Relaxed structures: Sn3Ge2Si3

One point defect at a time was put into Sn3Ge2Si3: Si vacancy (site 2 of 3); Si vacancy (site 3 of 3); Ge interstitial. The perfect cell has 32 atoms. Its lattice was held, and the atoms relaxed.

A neutral Si vacancy (site 2 of 3) in Sn3Ge2Si3 (P3m1), 32-atom cell, relaxed in r2SCAN (our DFT code):
{"group": "P3m1", "cell": {"a": 8.294, "c": 13.944}, "sites": [["Ge", "1a", 0, 0, 0.2843], ["Ge", "1c", "2/3", "1/3", 0.6914], ["Ge", "3d", 0.1678, 0.3355, 0.7137], ["Ge", "3d", 0.5002, 0.0004, 0.2854], ["Si", "1a", 0, 0, 0.7642], ["Si", "1c", "2/3", "1/3", 0.2299], ["Si", "3d", 0.1667, 0.3334, 0.2326], ["Si", "3d", 0.1682, 0.3364, 0.5396], ["Si", "3d", 0.5037, 0.0075, 0.7621], ["Sn", "1a", 0, 0, 0.4765], ["Sn", "1a", 0, 0, 0.9503], ["Sn", "1c", "2/3", "1/3", 0.0439], ["Sn", "3d", 0.0012, 0.5006, 0.9486], ["Sn", "3d", 0.1668, 0.3335, 0.0461], ["Sn", "3d", 0.5131, 0.0263, 0.4786]]}

A neutral Si vacancy (site 2 of 3) in Sn3Ge2Si3 (P3m1), 32-atom cell, relaxed in PBEsol (our DFT code):
{"group": "P3m1", "cell": {"a": 8.262, "c": 13.909}, "sites": [["Ge", "1a", 0, 0, 0.2855], ["Ge", "1c", "2/3", "1/3", 0.6869], ["Ge", "3d", 0.1674, 0.3347, 0.7107], ["Ge", "3d", 0.5013, 0.0026, 0.2886], ["Si", "1a", 0, 0, 0.7626], ["Si", "1c", "2/3", "1/3", 0.2311], ["Si", "3d", 0.1673, 0.3346, 0.236], ["Si", "3d", 0.171, 0.3421, 0.5356], ["Si", "3d", 0.5034, 0.0068, 0.7587], ["Sn", "1a", 0, 0, 0.4788], ["Sn", "1a", 0, 0, 0.9497], ["Sn", "1c", "2/3", "1/3", 0.0447], ["Sn", "3d", 0, 0.5, 0.946], ["Sn", "3d", 0.168, 0.336, 0.0481], ["Sn", "3d", 0.5244, 0.0488, 0.4834]]}

A neutral Si vacancy (site 2 of 3) in Sn3Ge2Si3 (P3m1), 32-atom cell, relaxed in LDA (CP2K):
{"group": "P3m1", "cell": {"a": 8.169, "c": 13.691}, "sites": [["Ge", "1a", 0, 0, 0.2843], ["Ge", "1c", "2/3", "1/3", 0.6891], ["Ge", "3d", 0.1675, 0.3349, 0.713], ["Ge", "3d", 0.5008, 0.0016, 0.2868], ["Si", "1a", 0, 0, 0.7647], ["Si", "1c", "2/3", "1/3", 0.2294], ["Si", "3d", 0.167, 0.3341, 0.2333], ["Si", "3d", 0.1691, 0.3382, 0.5374], ["Si", "3d", 0.5036, 0.0072, 0.7614], ["Sn", "1a", 0, 0, 0.4772], ["Sn", "1a", 0, 0, 0.9521], ["Sn", "1c", "2/3", "1/3", 0.0427], ["Sn", "3d", 0.0005, 0.5003, 0.9491], ["Sn", "3d", 0.1672, 0.3345, 0.0452], ["Sn", "3d", 0.5181, 0.0362, 0.4809]]}

A neutral Si vacancy (site 3 of 3) in Sn3Ge2Si3 (P3m1), 32-atom cell, relaxed in r2SCAN (our DFT code):
{"group": "P3m1", "cell": {"a": 8.294, "c": 13.944}, "sites": [["Ge", "1a", 0, 0, 0.2733], ["Ge", "1c", "2/3", "1/3", 0.7035], ["Ge", "3d", 0.003, 0.5015, 0.2739], ["Ge", "3d", 0.1676, 0.3352, 0.7115], ["Si", "1a", 0, 0, 0.7626], ["Si", "1c", "2/3", "1/3", 0.53], ["Si", "3d", 0.1668, 0.3335, 0.5359], ["Si", "3d", 0.1695, 0.3391, 0.2242], ["Si", "3d", 0.5021, 0.0042, 0.7651], ["Sn", "1a", 0, 0, 0.467], ["Sn", "1a", 0, 0, 0.9497], ["Sn", "1c", "2/3", "1/3", 0.1861], ["Sn", "3d", 0.0019, 0.5009, 0.466], ["Sn", "3d", 0.1766, 0.3532, 0.0359], ["Sn", "3d", 0.5386, 0.0772, 0.9529]]}

A neutral Si vacancy (site 3 of 3) in Sn3Ge2Si3 (P3m1), 32-atom cell, relaxed in PBEsol (our DFT code):
{"group": "P3m1", "cell": {"a": 8.262, "c": 13.909}, "sites": [["Ge", "1a", 0, 0, 0.2719], ["Ge", "1c", "2/3", "1/3", 0.7046], ["Ge", "3d", 0.1678, 0.3355, 0.7121], ["Ge", "3d", 0.5004, 0.0009, 0.2732], ["Si", "1a", 0, 0, 0.7627], ["Si", "1c", "2/3", "1/3", 0.5308], ["Si", "3d", 0.1667, 0.3334, 0.5361], ["Si", "3d", 0.17, 0.34, 0.2251], ["Si", "3d", 0.502, 0.004, 0.7655], ["Sn", "1a", 0, 0, 0.466], ["Sn", "1a", 0, 0, 0.9503], ["Sn", "1c", "2/3", "1/3", 0.1795], ["Sn", "3d", 0.0015, 0.5008, 0.4656], ["Sn", "3d", 0.1799, 0.3597, 0.0367], ["Sn", "3d", 0.5405, 0.081, 0.9531]]}

A neutral Si vacancy (site 3 of 3) in Sn3Ge2Si3 (P3m1), 32-atom cell, relaxed in LDA (CP2K):
{"group": "P3m1", "cell": {"a": 8.169, "c": 13.691}, "sites": [["Ge", "1a", 0, 0, 0.2727], ["Ge", "1c", "2/3", "1/3", 0.7045], ["Ge", "3d", 0.001, 0.5005, 0.2729], ["Ge", "3d", 0.1677, 0.3354, 0.7123], ["Si", "1a", 0, 0, 0.7634], ["Si", "1c", "2/3", "1/3", 0.53], ["Si", "3d", 0.1669, 0.3337, 0.5355], ["Si", "3d", 0.1694, 0.3388, 0.2234], ["Si", "3d", 0.5021, 0.0042, 0.7667], ["Sn", "1a", 0, 0, 0.4665], ["Sn", "1a", 0, 0, 0.9509], ["Sn", "1c", "2/3", "1/3", 0.1826], ["Sn", "3d", 0.0014, 0.5007, 0.4653], ["Sn", "3d", 0.1764, 0.3528, 0.0349], ["Sn", "3d", 0.5386, 0.0772, 0.9548]]}

A neutral Ge interstitial in Sn3Ge2Si3 (P3m1), 32-atom cell, relaxed in r2SCAN (our DFT code):
{"group": "P3m1", "cell": {"a": 8.294, "c": 13.944}, "sites": [["Ge", "1a", 0, 0, 0.338], ["Ge", "1b", "1/3", "2/3", 0.7203], ["Ge", "1c", "2/3", "1/3", 0.2832], ["Ge", "3d", 0.1771, 0.3541, 0.2804], ["Ge", "3d", 0.3335, 0.1667, 0.7141], ["Si", "1b", "1/3", "2/3", 0.2172], ["Si", "1b", "1/3", "2/3", 0.5471], ["Si", "1c", "2/3", "1/3", 0.7683], ["Si", "3d", 0.1652, 0.3304, 0.7668], ["Si", "3d", 0.3324, 0.1662, 0.2359], ["Si", "3d", 0.3342, 0.1671, 0.5397], ["Sn", "1b", "1/3", "2/3", 0.0345], ["Sn", "1c", "2/3", "1/3", 0.4734], ["Sn", "1c", "2/3", "1/3", 0.956], ["Sn", "3d", 0.1625, 0.325, 0.9519], ["Sn", "3d", 0.1692, 0.3384, 0.475], ["Sn", "3d", 0.3325, 0.1663, 0.0495]]}

A neutral Ge interstitial in Sn3Ge2Si3 (P3m1), 32-atom cell, relaxed in PBEsol (our DFT code):
{"group": "P3m1", "cell": {"a": 8.262, "c": 13.909}, "sites": [["Ge", "1a", 0, 0, 0.3487], ["Ge", "1b", "1/3", "2/3", 0.724], ["Ge", "1c", "2/3", "1/3", 0.2833], ["Ge", "3d", 0.1774, 0.3548, 0.2796], ["Ge", "3d", 0.3326, 0.1663, 0.7126], ["Si", "1b", "1/3", "2/3", 0.2138], ["Si", "1b", "1/3", "2/3", 0.5507], ["Si", "1c", "2/3", "1/3", 0.7645], ["Si", "3d", 0.1641, 0.3282, 0.7653], ["Si", "3d", 0.3315, 0.1658, 0.2393], ["Si", "3d", 0.3331, 0.1666, 0.5381], ["Sn", "1b", "1/3", "2/3", 0.0303], ["Sn", "1c", "2/3", "1/3", 0.4731], ["Sn", "1c", "2/3", "1/3", 0.9522], ["Sn", "3d", 0.1594, 0.3188, 0.9504], ["Sn", "3d", 0.1709, 0.3418, 0.4744], ["Sn", "3d", 0.3358, 0.1679, 0.0525]]}

A neutral Ge interstitial in Sn3Ge2Si3 (P3m1), 32-atom cell, relaxed in LDA (CP2K):
{"group": "P3m1", "cell": {"a": 8.169, "c": 13.691}, "sites": [["Ge", "1a", 0, 0, 0.3435], ["Ge", "1b", "1/3", "2/3", 0.7228], ["Ge", "1c", "2/3", "1/3", 0.2834], ["Ge", "3d", 0.1771, 0.3541, 0.2795], ["Ge", "3d", 0.3329, 0.1665, 0.7142], ["Si", "1b", "1/3", "2/3", 0.2151], ["Si", "1b", "1/3", "2/3", 0.5487], ["Si", "1c", "2/3", "1/3", 0.768], ["Si", "3d", 0.1647, 0.3293, 0.7674], ["Si", "3d", 0.3336, 0.1668, 0.5387], ["Si", "3d", 0.3337, 0.1668, 0.2352], ["Sn", "1b", "1/3", "2/3", 0.0317], ["Sn", "1c", "2/3", "1/3", 0.4735], ["Sn", "1c", "2/3", "1/3", 0.9564], ["Sn", "3d", 0.1621, 0.3241, 0.9532], ["Sn", "3d", 0.1702, 0.3405, 0.475], ["Sn", "3d", 0.3334, 0.1667, 0.0483]]}
